Relaxed structures: GaAlAs2

In GaAlAs2, one Al atom in 7 was replaced by Mg, Si or In. All runs used one cell of 28 atoms, in which the atoms and the lattice relaxed.

Mg substituting for Al in GaAlAs2 (R3m), 1 in 7, relaxed in PBEsol (VASP):
{"group": "R3", "cell": {"a": 10.621, "c": 19.815}, "sites": [["Al", "9b", 0.0444, 0.8072, 0.6679], ["Al", "9b", 0.1448, 0.4294, 0.9997], ["As", "3a", 0, 0, 0.3755], ["As", "3a", 0, 0, 0.8715], ["As", "9b", 0.0499, 0.8026, 0.0439], ["As", "9b", 0.0504, 0.8115, 0.5432], ["As", "9b", 0.1392, 0.4279, 0.3741], ["As", "9b", 0.1436, 0.4285, 0.8749], ["Ga", "3a", 0, 0, 0.4998], ["Ga", "9b", 0.049, 0.8074, 0.1662], ["Ga", "9b", 0.1434, 0.4302, 0.4977], ["Mg", "3a", 0, 0, 0.0005]]}

Si substituting for Al in GaAlAs2 (R3m), 1 in 7, relaxed in PBEsol (VASP) (doubtful):
{"group": "R3", "cell": {"a": 10.603, "c": 19.67}, "sites": [["Al", "9b", 0.0506, 0.8125, 0.6655], ["Al", "9b", 0.1408, 0.4282, 0], ["As", "3a", 0, 0, 0.3748], ["As", "3a", 0, 0, 0.8775], ["As", "9b", 0.0456, 0.8084, 0.5409], ["As", "9b", 0.0461, 0.8136, 0.0405], ["As", "9b", 0.1422, 0.4284, 0.8754], ["As", "9b", 0.1459, 0.4289, 0.3759], ["Ga", "3a", 0, 0, 0.4995], ["Ga", "9b", 0.0466, 0.8111, 0.167], ["Ga", "9b", 0.1421, 0.4265, 0.5012], ["Si", "3a", 0, 0, 0.9993]]}

In substituting for Al in GaAlAs2 (R3m), 1 in 7, relaxed in PBEsol (VASP):
{"group": "R3", "cell": {"a": 10.661, "c": 19.752}, "sites": [["Al", "9b", 0.0451, 0.8097, 0.6674], ["Al", "9b", 0.1436, 0.4313, 0.9996], ["As", "3a", 0, 0, 0.3753], ["As", "3a", 0, 0, 0.8684], ["As", "9b", 0.049, 0.8109, 0.5426], ["As", "9b", 0.0509, 0.7998, 0.0439], ["As", "9b", 0.1403, 0.4282, 0.3742], ["As", "9b", 0.1435, 0.4287, 0.8747], ["Ga", "3a", 0, 0, 0.5003], ["Ga", "9b", 0.0486, 0.8081, 0.1677], ["Ga", "9b", 0.1412, 0.4267, 0.4986], ["In", "3a", 0, 0, 0.0001]]}
